SrY2Se4 (Fd-3m)

SrY2Se4 was built from SrLu2O4 (Fd-3m) by replacing O by Se, then replacing Lu by Y.

The geometry is from r2SCAN (our DFT code, 500 eV cutoff) under symmetry constraints. Single-point runs followed with the hybrid HSE06 (VASP). Values from PBEsol (our DFT code) and the machine-learned potential PET-OMAD-S follow a separate relaxation.

Computing times, on virtual CPUs of a shared Intel Xeon server
Method | k-points | One run
r2SCAN (our DFT code) | 4×4×4 | 1.7 min on 2 CPUs
PBEsol (our DFT code) | 4×4×4 | 70 s on 1 CPU
TASK (GPAW) | 4×4×4 | not given
B1WC (VASP) | 2×2×2 | not given
HSE06 (VASP) | 2×2×2 | not given
PET-OMAD-S | n/a | 1.4 s on 1 CPU
One run is the wall time to compute the 14-atom cell from scratch, at fixed geometry with those k-points, plus any analysis of its bands, orbitals and charges, which differs between methods.

Property | r2SCAN | HSE06 | PBEsol | PET-OMAD-S
Band gap (eV) | 2.63 | 3.17 | 2.09 | n/a
Formation energy (eV/atom) | −2.198 | n/a | −1.877 | −1.877
Volume per atom (Å³) | 32.33 | n/a | 31.33 | 31.27
Mean static permittivity | 11.7 | n/a | 12.9 | n/a
Bulk modulus (GPa) | n/a | n/a | 49 | n/a
Harmonic-mean electron mass (m_e) | 0.524 | n/a | 0.486 | n/a

In r2SCAN the valence edge is mainly Se p; the conduction edge is mainly Y d.

At 0 K, r2SCAN finds no imaginary vibration at the zone centre, though PET-OMAD-S finds it unstable against strain.

The crystal is cubic (Fd-3m). Its primitive cell in extended XYZ format, in Å:
14
Lattice="0 6.0938 6.0938 6.0938 0 6.0938 6.0938 6.0938 0" pbc="T T T"
Se 10.837 10.837 10.837
Se 4.397 4.397 4.397
Se 4.397 7.79 7.79
Se 10.837 7.444 7.444
Se 7.444 7.444 10.837
Se 7.79 7.79 4.397
Se 7.79 4.397 7.79
Se 7.444 10.837 7.444
Sr 9.141 9.141 9.141
Sr 6.094 6.094 6.094
Y 1.523 1.523 1.523
Y 1.523 4.57 4.57
Y 4.57 4.57 1.523
Y 4.57 1.523 4.57

Sr has 4 Se at 2.94 Å; Y has 6 Se at 2.88 Å.